Relaxed structures: Ti2CGe

In Ti2CGe, every Ge atom was replaced by Al, Ga or Sn. Each began in the structure of Ti2CGe, and the atoms and the lattice relaxed within its symmetry.

Ti2CSn (P63/mmc), held on the lattice of Ti2CGe, relaxed in PBEsol (our DFT code):
{"group": "P6_3/mmc", "cell": {"a": 3.053, "c": 12.881}, "sites": [["C", "2a", 0, 0, 0], ["Sn", "2d", "1/3", "2/3", 0.75], ["Ti", "4f", "1/3", "2/3", 0.084]]}

Ti2CSn (P63/mmc), held on the lattice of Ti2CGe, relaxed in PBE (VASP):
{"group": "P6_3/mmc", "cell": {"a": 3.091, "c": 13.02}, "sites": [["C", "2a", 0, 0, 0], ["Sn", "2d", "1/3", "2/3", 0.75], ["Ti", "4f", "1/3", "2/3", 0.0837]]}
